Cd2Ge2PBi3 (C2)

This crystal was built from Cd2Ge2PAs3 (C2) by replacing As by Bi.

How was it computed?
PBEsol: plane-wave DFT (VASP), gave the structure
PET-OMat-S: machine-learned potential, relaxed for itself
r2SCAN: meta-GGA DFT (GPAW), at the PBEsol geometry

Computing times, on virtual CPUs of a shared Intel Xeon server
Method | k-points | One run
PBEsol (VASP) | 8×8×8 | not given
r2SCAN (GPAW) | 8×8×8 | 12 min on 8 CPUs
PET-OMat-S | n/a | under 1 s on 1 CPU
One run is the wall time to compute the 8-atom cell from scratch, at fixed geometry with those k-points, plus any analysis of its bands, orbitals and charges, which differs between methods.

The formation energy's elemental references include orthorhombic P. The density of states is a broadened average over interpolated bands, and can be 20% or more from the value at the Fermi level itself.

Where are the atoms?
Monoclinic, C2 (No. 5), with a = 13.458 Å, b = 6.441 Å, c = 6.241 Å, β = 115.2°
P 2b (0, 0.718, 1/2)
Ge 4c (0.3799, 0.030, 0.617)
Bi 2a (0, 0.278, 0), 4c (0.2499, 0.276, 0.749)
Cd 4c (0.3917, 0.480, 0.186)

What is known of its stability?
At 0 K, PET-OMat-S finds no imaginary vibration in a supercell of 64 atoms. In PBEsol it is unstable against its elements.

What does the calculation predict?
Method | Formation energy (eV/atom) | Volume per atom (Å³) | Bulk modulus (GPa) | Density of states within 0.4 eV of E_F (states/eV per atom)
PBEsol | 0.135 | 30.59 | n/a | 0.16
PET-OMat-S | 0.113 | 32.50 | 38 | n/a
r2SCAN | n/a | n/a | n/a | 0.10

It has no band gap in PBEsol.